Relaxed structures: Li2HgHF6

Films of Li2HgHF6 with (100) faces were cut to different thicknesses. Each has the bulk's composition, and bare surfaces. Indices refer to the conventional cell of the ordered crystal (C2/m). The in-plane lattice was held at the bulk's, and all atoms relaxed.

Li2HgHF6 (C2/m), relaxed in PBEsol:
{"group": "C2/m", "cell": {"a": 5.619, "b": 8.598, "c": 4.522, "beta": 96.62}, "sites": [["F", "4i", 0.1004, 0.5, 0.7339], ["F", "8j", 0.1617, 0.1687, 0.7787], ["H", "2d", 0, 0.5, 0.5], ["Hg", "2c", 0, 0, 0.5], ["Li", "4g", 0, 0.3315, 0]]}

The (100) surface of Li2HgHF6 (C2/m), 5.6 Å film, relaxed in r2SCAN:
20
Lattice="4.5026 0 0 0 8.5576 0 0 0 17.5956" pbc="T T F"
F 3.798 2.832 6.63
F 3.798 5.726 6.63
F 3.699 0 6.746
H 2.729 0 7.12
Li 0.301 1.436 7.485
Li 0.301 7.122 7.485
Hg 2.717 4.279 7.564
F 1.613 0 7.713
F 1.458 2.833 8.347
F 1.458 5.724 8.347
F 4.013 1.446 9.248
F 4.013 7.112 9.248
F 3.857 4.279 9.883
Hg 2.753 0 10.031
Li 0.667 2.843 10.11
Li 0.667 5.715 10.11
H 2.742 4.279 10.476
F 1.772 4.279 10.849
F 1.673 1.447 10.966
F 1.673 7.111 10.966

The (100) surface of Li2HgHF6 (C2/m), 5.6 Å film, relaxed in PBEsol:
20
Lattice="4.5218 0 0 0 8.598 0 0 0 17.5956" pbc="T T F"
F 3.777 2.852 6.62
F 3.777 5.746 6.62
F 3.706 0 6.749
H 2.701 0 7.133
Li 0.268 1.44 7.473
Hg 2.699 4.299 7.548
Li 0.268 7.158 7.473
F 1.617 0 7.7
F 1.445 2.852 8.328
F 1.445 5.746 8.328
F 4.049 1.447 9.268
F 4.049 7.151 9.268
F 3.877 4.299 9.896
Hg 2.795 0 10.047
Li 0.704 2.859 10.123
Li 0.704 5.739 10.123
H 2.793 4.299 10.463
F 1.788 4.299 10.847
F 1.717 1.447 10.976
F 1.717 7.151 10.976

The (100) surface of Li2HgHF6 (C2/m), 8.4 Å film, relaxed in r2SCAN:
30
Lattice="4.5026 0 0 0 8.5576 0 0 0 20.3863" pbc="T T F"
F 3.814 2.842 6.574
F 3.814 5.716 6.574
F 3.711 0 6.814
H 2.728 0 7.216
Hg 2.703 4.279 7.446
Li 0.311 1.414 7.539
Li 0.311 7.144 7.539
F 1.641 0 7.781
F 1.504 2.855 8.284
F 1.504 5.703 8.284
F 4.088 1.485 9.286
F 4.088 7.073 9.286
F 3.901 4.279 9.667
Hg 2.897 0 10.193
Li 0.645 2.815 10.193
H 2.897 4.279 10.193
Li 0.645 5.742 10.193
F 1.893 4.279 10.719
F 1.705 1.485 11.101
F 1.705 7.073 11.101
F 4.289 2.855 12.102
F 4.289 5.703 12.102
F 4.152 0 12.606
Li 0.98 1.414 12.848
Li 0.98 7.144 12.848
Hg 3.09 4.279 12.941
H 3.066 0 13.171
F 2.083 0 13.572
F 1.98 2.842 13.812
F 1.98 5.716 13.812

The (100) surface of Li2HgHF6 (C2/m), 8.4 Å film, relaxed in PBEsol:
30
Lattice="4.5218 0 0 0 8.598 0 0 0 20.3863" pbc="T T F"
F 3.775 2.861 6.556
F 3.775 5.737 6.556
F 3.698 0 6.795
H 2.68 0 7.201
Hg 2.674 4.299 7.433
Li 0.261 1.418 7.513
Li 0.261 7.18 7.513
F 1.618 0 7.745
F 1.476 2.871 8.263
F 1.476 5.727 8.263
F 4.099 1.479 9.294
F 4.099 7.119 9.294
F 3.914 4.299 9.655
Hg 2.909 0 10.193
Li 0.648 2.831 10.193
H 2.909 4.299 10.193
Li 0.648 5.767 10.193
F 1.904 4.299 10.731
F 1.719 1.479 11.093
F 1.719 7.119 11.093
F 4.342 2.871 12.123
F 4.342 5.727 12.123
F 4.2 0 12.641
Li 1.035 1.418 12.873
Li 1.035 7.18 12.873
Hg 3.144 4.299 12.954
H 3.138 0 13.185
F 2.12 0 13.592
F 2.043 2.861 13.831
F 2.043 5.737 13.831

The (100) surface of Li2HgHF6 (C2/m), 11.2 Å film, relaxed in r2SCAN:
40
Lattice="4.5026 0 0 0 8.5576 0 0 0 23.177" pbc="T T F"
F 3.832 2.845 6.61
F 3.832 5.713 6.61
F 3.76 0 6.78
H 2.782 0 7.167
Li 0.356 1.426 7.524
Hg 2.735 4.279 7.508
Li 0.356 7.132 7.524
F 1.682 0 7.742
F 1.527 2.851 8.33
F 1.527 5.706 8.33
F 4.112 1.465 9.265
F 4.112 7.093 9.265
F 3.922 4.279 9.701
Hg 2.88 0 10.108
Li 0.636 2.829 10.26
H 2.885 4.279 10.282
Li 0.636 5.729 10.26
F 1.928 4.279 10.796
F 1.752 1.461 11.072
F 1.752 7.096 11.072
F 4.364 2.817 12.105
F 4.364 5.74 12.105
F 4.188 0 12.381
H 3.231 0 12.895
Li 0.977 1.45 12.917
Li 0.977 7.108 12.917
Hg 3.236 4.279 13.069
F 2.194 0 13.476
F 2.004 2.814 13.912
F 2.004 5.744 13.912
F 0.087 1.428 14.847
F 0.087 7.13 14.847
F 4.434 4.279 15.435
Hg 3.381 0 15.669
Li 1.257 2.853 15.653
Li 1.257 5.705 15.653
H 3.334 4.279 16.01
F 2.356 4.279 16.397
F 2.284 1.434 16.567
F 2.284 7.124 16.567

The (100) surface of Li2HgHF6 (C2/m), 11.2 Å film, relaxed in PBEsol:
40
Lattice="4.5218 0 0 0 8.598 0 0 0 23.177" pbc="T T F"
F 3.784 2.864 6.58
F 3.784 5.734 6.58
F 3.741 0 6.765
H 2.727 0 7.163
Li 0.299 1.428 7.495
Hg 2.692 4.299 7.476
Li 0.299 7.17 7.495
F 1.657 0 7.713
F 1.487 2.87 8.293
F 1.487 5.728 8.293
F 4.116 1.465 9.269
F 4.116 7.133 9.269
F 3.919 4.299 9.679
Hg 2.899 0 10.121
Li 0.638 2.845 10.252
H 2.904 4.299 10.256
Li 0.638 5.753 10.252
F 1.924 4.299 10.788
F 1.759 1.461 11.064
F 1.759 7.137 11.064
F 4.383 2.838 12.113
F 4.383 5.76 12.113
F 4.218 0 12.389
H 3.238 0 12.921
Li 0.982 1.454 12.925
Li 0.982 7.144 12.925
Hg 3.243 4.299 13.056
F 2.223 0 13.498
F 2.026 2.834 13.908
F 2.026 5.764 13.908
F 0.133 1.429 14.884
F 0.133 7.169 14.884
F 4.485 4.299 15.464
Hg 3.45 0 15.701
Li 1.321 2.871 15.682
Li 1.321 5.727 15.682
H 3.415 4.299 16.014
F 2.4 4.299 16.412
F 2.358 1.435 16.597
F 2.358 7.163 16.597
